Crystal record: HgHfCl6 (C2/m)

This crystal was derived from HgPtCl6 (C2/m) by replacing Pt by Hf.

r2SCAN+D3(BJ): meta-GGA DFT (our DFT code), gave the structure
HSE06+D3(BJ): hybrid DFT (our DFT code), relaxed for itself
rVV10: plane-wave DFT (our DFT code), relaxed for itself

Computing times, on virtual CPUs of a shared AMD EPYC server
Method | k-points | One run
r2SCAN+D3(BJ) (our DFT code) | 8×8×7 | 2.4 min on 1 CPU
rVV10 (our DFT code) | 8×8×7 | 90 s on 1 CPU
r2SCAN (our DFT code) | 8×8×7 | 84 s on 1 CPU
mTASK (VASP) | 8×8×7 | not given
SCAN0 (VASP) | 4×4×4 | not given
HSE06+D3(BJ) (our DFT code) | 8×8×7 | 48 s on 12 CPUs
One run is the wall time to compute the 8-atom cell from scratch, at fixed geometry with those k-points, plus any analysis of its bands, orbitals and charges, which differs between methods.

Spin-orbit coupling is left out of the properties listed below, though the crystal holds Hg. HSE06+D3(BJ) (our DFT code): In tests on layered crystals, this functional made a layer's own lattice about 1% too small, and put the layers about 3% too close.

Property | Method and value
Band gap (eV) | r2SCAN+D3(BJ) gives 2.31, HSE06+D3(BJ) gives 3.16, rVV10 gives 1.70
Formation energy (eV/atom) | r2SCAN+D3(BJ) gives −1.617, HSE06+D3(BJ) gives −1.533, rVV10 gives −1.500
Volume per atom (Å³) | r2SCAN+D3(BJ) gives 26.43, HSE06+D3(BJ) gives 25.89, rVV10 gives 26.61
Harmonic-mean electron mass (m_e) | r2SCAN+D3(BJ) gives 0.524, HSE06+D3(BJ) gives 0.514, rVV10 gives 0.469
Harmonic-mean hole mass (m_e) | r2SCAN+D3(BJ) gives 1.25, HSE06+D3(BJ) gives 1.15, rVV10 gives 1.20

In r2SCAN+D3(BJ) the gap is indirect; the valence edge is mainly Cl p; the conduction edge is mainly Hg s and Hf d. SCAN0 typically makes a semiconductor's gap 0.7 eV too wide. The hybrid SCAN0 in the program VASP disagrees on the band gap, giving 4.05 eV.

At 0 K, r2SCAN+D3(BJ) finds no imaginary vibration at the zone centre.

{"space_group": "C2/m (No. 12)", "abc_angstrom": [6.431, 10.937, 6.378], "angles": [90, 109.51, 90], "sites": [["Cl", "4i", 0.2647, 0, 0.7261], ["Cl", "8j", 0.2673, 0.161, 0.2592], ["Hf", "2d", 0, 0.5, 0.5], ["Hg", "2a", 0, 0, 0]]}